Relaxed structures: Pb2SeS

Shear strain was applied to Pb2SeS between [001] and [110]. The strain is the decrease of the right angle between them, in hundredths of a radian. Indices refer to the conventional cell of the ordered crystal (P4/mmm). On the cubic axes of the simpler crystal in which S and Se aren't told apart, [001] is of the type <100> and [110] is of the type <100>. Only the atoms relaxed in the strained cells.

Pb2SeS (P4/mmm), relaxed in HSE06 (our DFT code):
{"group": "P4/mmm", "cell": {"a": 4.296, "c": 6.072}, "sites": [["Pb", "1a", 0, 0, 0], ["Pb", "1d", 0.5, 0.5, 0.5], ["S", "1c", 0.5, 0.5, 0], ["Se", "1b", 0, 0, 0.5]]}

Pb2SeS (P4/mmm), relaxed in AM05 (VASP):
{"group": "P4/mmm", "cell": {"a": 4.262, "c": 6.023}, "sites": [["Pb", "1a", 0, 0, 0], ["Pb", "1d", 0.5, 0.5, 0.5], ["S", "1c", 0.5, 0.5, 0], ["Se", "1b", 0, 0, 0.5]]}

Pb2SeS (P4/mmm), relaxed in r2SCAN+rVV10 (our DFT code):
{"group": "P4/mmm", "cell": {"a": 4.275, "c": 6.043}, "sites": [["Pb", "1a", 0, 0, 0], ["Pb", "1d", 0.5, 0.5, 0.5], ["S", "1c", 0.5, 0.5, 0], ["Se", "1b", 0, 0, 0.5]]}

Pb2SeS (P4/mmm), relaxed in OFR2 (VASP):
{"group": "P4/mmm", "cell": {"a": 4.255, "c": 6.014}, "sites": [["Pb", "1a", 0, 0, 0], ["Pb", "1d", 0.5, 0.5, 0.5], ["S", "1c", 0.5, 0.5, 0], ["Se", "1b", 0, 0, 0.5]]}

Pb2SeS (P4/mmm), relaxed in CAM-B3LYP (our DFT code):
{"group": "P4/mmm", "cell": {"a": 4.334, "c": 6.136}, "sites": [["Pb", "1a", 0, 0, 0], ["Pb", "1d", 0.5, 0.5, 0.5], ["S", "1c", 0.5, 0.5, 0], ["Se", "1b", 0, 0, 0.5]]}

Pb2SeS (P4/mmm), relaxed in LDA (CP2K):
{"group": "P4/mmm", "cell": {"a": 4.181, "c": 5.908}, "sites": [["Pb", "1a", 0, 0, 0], ["Pb", "1d", 0.5, 0.5, 0.5], ["S", "1c", 0.5, 0.5, 0], ["Se", "1b", 0, 0, 0.5]]}

Pb2SeS (P4/mmm), +1.5% shear strain between [001] and [110], relaxed in HSE06 (our DFT code):
{"group": "C2/m", "cell": {"a": 6.076, "b": 6.076, "c": 6.072, "beta": 90.86}, "sites": [["Pb", "2a", 0, 0, 0], ["Pb", "2d", 0, 0.5, 0.5], ["S", "2b", 0, 0.5, 0], ["Se", "2c", 0, 0, 0.5]]}

Pb2SeS (P4/mmm), +1.5% shear strain between [001] and [110], relaxed in PBEsol (GPAW):
{"group": "C2/m", "cell": {"a": 6.0, "b": 6.0, "c": 5.996, "beta": 90.86}, "sites": [["Pb", "2a", 0, 0, 0], ["Pb", "2d", 0, 0.5, 0.5], ["S", "2b", 0, 0.5, 0], ["Se", "2c", 0, 0, 0.5]]}

Pb2SeS (P4/mmm), +1.5% shear strain between [001] and [110], relaxed in r2SCAN (our DFT code):
{"group": "C2/m", "cell": {"a": 6.082, "b": 6.082, "c": 6.078, "beta": 90.86}, "sites": [["Pb", "2a", 0, 0, 0], ["Pb", "2d", 0, 0.5, 0.5], ["S", "2b", 0, 0.5, 0], ["Se", "2c", 0, 0, 0.5]]}

Pb2SeS (P4/mmm), +1.5% shear strain between [001] and [110], relaxed in r2SCAN+rVV10 (our DFT code):
{"group": "C2/m", "cell": {"a": 6.047, "b": 6.046, "c": 6.043, "beta": 90.86}, "sites": [["Pb", "2a", 0, 0, 0], ["Pb", "2d", 0, 0.5, 0.5], ["S", "2b", 0, 0.5, 0], ["Se", "2c", 0, 0, 0.5]]}

Pb2SeS (P4/mmm), +1.5% shear strain between [001] and [110], relaxed in OFR2 (VASP):
{"group": "C2/m", "cell": {"a": 6.017, "b": 6.017, "c": 6.014, "beta": 90.86}, "sites": [["Pb", "2a", 0, 0, 0], ["Pb", "2d", 0, 0.5, 0.5], ["S", "2b", 0, 0.5, 0], ["Se", "2c", 0, 0, 0.5]]}

Pb2SeS (P4/mmm), +1.5% shear strain between [001] and [110], relaxed in CAM-B3LYP (our DFT code):
{"group": "C2/m", "cell": {"a": 6.129, "b": 6.129, "c": 6.137, "beta": 90.86}, "sites": [["Pb", "2a", 0, 0, 0], ["Pb", "2d", 0, 0.5, 0.5], ["S", "2b", 0, 0.5, 0], ["Se", "2c", 0, 0, 0.5]]}

Pb2SeS (P4/mmm), +1.5% shear strain between [001] and [110], relaxed in LDA (CP2K):
{"group": "C2/m", "cell": {"a": 5.913, "b": 5.913, "c": 5.909, "beta": 90.86}, "sites": [["Pb", "2a", 0, 0, 0], ["Pb", "2d", 0, 0.5, 0.5], ["S", "2b", 0, 0.5, 0], ["Se", "2c", 0, 0, 0.5]]}

Pb2SeS (P4/mmm), +3% shear strain between [001] and [110], relaxed in HSE06 (our DFT code):
{"group": "C2/m", "cell": {"a": 6.076, "b": 6.076, "c": 6.072, "beta": 91.72}, "sites": [["Pb", "2a", 0, 0, 0], ["Pb", "2d", 0, 0.5, 0.5], ["S", "2b", 0, 0.5, 0], ["Se", "2c", 0, 0, 0.5]]}

Pb2SeS (P4/mmm), +3% shear strain between [001] and [110], relaxed in PBEsol (GPAW):
{"group": "C2/m", "cell": {"a": 6.001, "b": 6.0, "c": 5.996, "beta": 91.72}, "sites": [["Pb", "2a", 0, 0, 0], ["Pb", "2d", 0, 0.5, 0.5], ["S", "2b", 0, 0.5, 0], ["Se", "2c", 0, 0, 0.5]]}

Pb2SeS (P4/mmm), +3% shear strain between [001] and [110], relaxed in r2SCAN (our DFT code):
{"group": "C2/m", "cell": {"a": 6.082, "b": 6.082, "c": 6.078, "beta": 91.72}, "sites": [["Pb", "2a", 0, 0, 0], ["Pb", "2d", 0, 0.5, 0.5], ["S", "2b", 0, 0.5, 0], ["Se", "2c", 0, 0, 0.5]]}

Pb2SeS (P4/mmm), +3% shear strain between [001] and [110], relaxed in r2SCAN+rVV10 (our DFT code):
{"group": "C2/m", "cell": {"a": 6.047, "b": 6.046, "c": 6.043, "beta": 91.72}, "sites": [["Pb", "2a", 0, 0, 0], ["Pb", "2d", 0, 0.5, 0.5], ["S", "2b", 0, 0.5, 0], ["Se", "2c", 0, 0, 0.5]]}

Pb2SeS (P4/mmm), +3% shear strain between [001] and [110], relaxed in OFR2 (VASP):
{"group": "C2/m", "cell": {"a": 6.018, "b": 6.017, "c": 6.015, "beta": 91.72}, "sites": [["Pb", "2a", 0, 0, 0], ["Pb", "2d", 0, 0.5, 0.5], ["S", "2b", 0, 0.5, 0], ["Se", "2c", 0, 0, 0.5]]}

Pb2SeS (P4/mmm), +3% shear strain between [001] and [110], relaxed in CAM-B3LYP (our DFT code):
{"group": "C2/m", "cell": {"a": 6.129, "b": 6.129, "c": 6.137, "beta": 91.72}, "sites": [["Pb", "2a", 0, 0, 0], ["Pb", "2d", 0, 0.5, 0.5], ["S", "2b", 0, 0.5, 0], ["Se", "2c", 0, 0, 0.5]]}

Pb2SeS (P4/mmm), +3% shear strain between [001] and [110], relaxed in LDA (CP2K):
{"group": "C2/m", "cell": {"a": 5.914, "b": 5.913, "c": 5.91, "beta": 91.72}, "sites": [["Pb", "2a", 0, 0, 0], ["Pb", "2d", 0, 0.5, 0.5], ["S", "2b", 0, 0.5, 0], ["Se", "2c", 0, 0, 0.5]]}

Pb2SeS (P4/mmm), +4.5% shear strain between [001] and [110], relaxed in HSE06 (our DFT code):
{"group": "C2/m", "cell": {"a": 6.077, "b": 6.076, "c": 6.073, "beta": 92.58}, "sites": [["Pb", "2a", 0, 0, 0], ["Pb", "2d", 0, 0.5, 0.5], ["S", "2b", 0, 0.5, 0], ["Se", "2c", 0, 0, 0.5]]}

Pb2SeS (P4/mmm), +4.5% shear strain between [001] and [110], relaxed in PBEsol (GPAW):
{"group": "C2/m", "cell": {"a": 6.001, "b": 6.0, "c": 5.997, "beta": 92.58}, "sites": [["Pb", "2a", 0, 0, 0], ["Pb", "2d", 0, 0.5, 0.5], ["S", "2b", 0, 0.5, 0], ["Se", "2c", 0, 0, 0.5]]}

Pb2SeS (P4/mmm), +4.5% shear strain between [001] and [110], relaxed in r2SCAN (our DFT code):
{"group": "C2/m", "cell": {"a": 6.083, "b": 6.082, "c": 6.079, "beta": 92.58}, "sites": [["Pb", "2a", 0, 0, 0], ["Pb", "2d", 0, 0.5, 0.5], ["S", "2b", 0, 0.5, 0], ["Se", "2c", 0, 0, 0.5]]}

Pb2SeS (P4/mmm), +4.5% shear strain between [001] and [110], relaxed in AM05 (VASP):
{"group": "C2/m", "cell": {"a": 6.029, "b": 6.028, "c": 6.025, "beta": 92.58}, "sites": [["Pb", "2a", 0, 0, 0], ["Pb", "2d", 0, 0.5, 0.5], ["S", "2b", 0, 0.5, 0], ["Se", "2c", 0, 0, 0.5]]}

Pb2SeS (P4/mmm), +4.5% shear strain between [001] and [110], relaxed in r2SCAN+rVV10 (our DFT code):
{"group": "C2/m", "cell": {"a": 6.048, "b": 6.046, "c": 6.044, "beta": 92.58}, "sites": [["Pb", "2a", 0, 0, 0], ["Pb", "2d", 0, 0.5, 0.5], ["S", "2b", 0, 0.5, 0], ["Se", "2c", 0, 0, 0.5]]}

Pb2SeS (P4/mmm), +4.5% shear strain between [001] and [110], relaxed in OFR2 (VASP):
{"group": "C2/m", "cell": {"a": 6.019, "b": 6.017, "c": 6.016, "beta": 92.58}, "sites": [["Pb", "2a", 0, 0, 0], ["Pb", "2d", 0, 0.5, 0.5], ["S", "2b", 0, 0.5, 0], ["Se", "2c", 0, 0, 0.5]]}

Pb2SeS (P4/mmm), +4.5% shear strain between [001] and [110], relaxed in CAM-B3LYP (our DFT code):
{"group": "C2/m", "cell": {"a": 6.13, "b": 6.129, "c": 6.138, "beta": 92.58}, "sites": [["Pb", "2a", 0, 0, 0], ["Pb", "2d", 0, 0.5, 0.5], ["S", "2b", 0, 0.5, 0], ["Se", "2c", 0, 0, 0.5]]}

Pb2SeS (P4/mmm), +4.5% shear strain between [001] and [110], relaxed in LDA (CP2K):
{"group": "C2/m", "cell": {"a": 5.915, "b": 5.913, "c": 5.91, "beta": 92.58}, "sites": [["Pb", "2a", 0, 0, 0], ["Pb", "2d", 0, 0.5, 0.5], ["S", "2b", 0, 0.5, 0], ["Se", "2c", 0, 0, 0.5]]}
